Relaxed structures: Y3Sc5N8

One point defect at a time was put into Y3Sc5N8: N vacancy (site 1 of 6); N vacancy (site 4 of 6); Sc-on-Y antisite (site 1 of 2). The perfect cell has 32 atoms. Its lattice was held, and the atoms relaxed.

Y3Sc5N8 (Pmm2), relaxed in PBEsol (Quantum ESPRESSO):
{"group": "Pmm2", "cell": {"a": 3.26, "b": 9.269, "c": 6.54}, "sites": [["N", "1a", 0, 0, 0.5114], ["N", "1a", 0, 0, 0.9861], ["N", "1b", 0, 0.5, 0.4994], ["N", "1b", 0, 0.5, 0.9955], ["N", "2h", 0.5, 0.2543, 0.7374], ["N", "2h", 0.5, 0.2583, 0.2644], ["Sc", "1c", 0.5, 0, 0.7454], ["Sc", "1d", 0.5, 0.5, 0.2577], ["Sc", "1d", 0.5, 0.5, 0.7449], ["Sc", "2g", 0, 0.2565, 0.5023], ["Y", "1c", 0.5, 0, 0.2581], ["Y", "2g", 0, 0.2535, 0.9967]]}

A neutral N vacancy (site 1 of 6) in Y3Sc5N8 (Pmm2), 32-atom cell, spin-polarized, relaxed in PBEsol (Quantum ESPRESSO):
{"group": "Amm2", "cell": {"a": 9.269, "b": 6.519, "c": 13.08}, "sites": [["N", "2a", 0, 0, 0.2439], ["N", "2a", 0, 0, 0.5068], ["N", "2a", 0, 0, 0.7437], ["N", "2b", 0.5, 0, 0.0016], ["N", "2b", 0.5, 0, 0.2499], ["N", "2b", 0.5, 0, 0.5005], ["N", "2b", 0.5, 0, 0.7485], ["N", "8f", 0.2515, 0.2486, 0.1311], ["N", "8f", 0.2566, 0.248, 0.8689], ["Sc", "4c", 0.2566, 0, 0.2472], ["Sc", "4c", 0.2586, 0, 0.7501], ["Sc", "4d", 0, 0.2377, 0.6318], ["Sc", "4e", 0.5, 0.2463, 0.3712], ["Sc", "4e", 0.5, 0.2476, 0.6285], ["Y", "4c", 0.2534, 0, 0.5014], ["Y", "4c", 0.2597, 0, 0.0008], ["Y", "4d", 0, 0.2444, 0.3686]]}

A neutral N vacancy (site 4 of 6) in Y3Sc5N8 (Pmm2), 32-atom cell, relaxed in PBEsol (Quantum ESPRESSO):
{"group": "Amm2", "cell": {"a": 9.269, "b": 6.519, "c": 13.08}, "sites": [["N", "2a", 0, 0, 0.0054], ["N", "2a", 0, 0, 0.2442], ["N", "2a", 0, 0, 0.5071], ["N", "2a", 0, 0, 0.7436], ["N", "2b", 0.5, 0, 0.5046], ["N", "2b", 0.5, 0, 0.7493], ["N", "2b", 0.5, 0, 0.997], ["N", "8f", 0.2557, 0.2487, 0.1321], ["N", "8f", 0.2596, 0.2482, 0.3678], ["Sc", "4c", 0.2426, 0, 0.2483], ["Sc", "4c", 0.256, 0, 0.7488], ["Sc", "4d", 0, 0.2459, 0.6269], ["Sc", "4e", 0.5, 0.2377, 0.8763], ["Sc", "4e", 0.5, 0.2379, 0.624], ["Y", "4c", 0.2519, 0, 0.0034], ["Y", "4c", 0.2522, 0, 0.4994], ["Y", "4d", 0, 0.2471, 0.8727]]}

A neutral Sc-on-Y antisite (site 1 of 2) in Y3Sc5N8 (Pmm2), 32-atom cell, relaxed in PBEsol (Quantum ESPRESSO):
32
Lattice="-6.5194 0 0 3.2597 0 6.5398 0 9.269 0" pbc="T T T"
Y -3.26 2.349 0.028
Y 0 2.356 0.027
N -3.26 4.641 0.025
N 0 4.701 0.022
Y -3.26 6.92 0.017
Sc 0 6.901 0.032
N 0 9.203 0.088
N -3.26 9.263 0.088
N -4.897 2.366 1.714
N -1.622 2.366 1.714
Sc -4.899 4.659 1.659
Sc -1.62 4.659 1.659
N -4.941 6.914 1.671
N -1.578 6.914 1.671
Sc -4.902 9.232 1.657
Sc -1.618 9.232 1.657
Sc 0 6.898 3.229
N -3.26 9.237 3.189
N 0 9.241 3.199
Sc -3.26 2.387 3.256
Sc 0 2.388 3.258
N -3.26 4.651 3.268
N 0 4.652 3.275
Sc -3.26 6.895 3.284
N -1.638 2.395 4.814
N 1.638 2.395 4.814
N -1.677 6.874 4.848
N 1.677 6.874 4.848
Sc -1.64 4.657 4.869
Sc 1.64 4.657 4.869
Y -1.64 9.252 4.864
Y 1.64 9.252 4.864
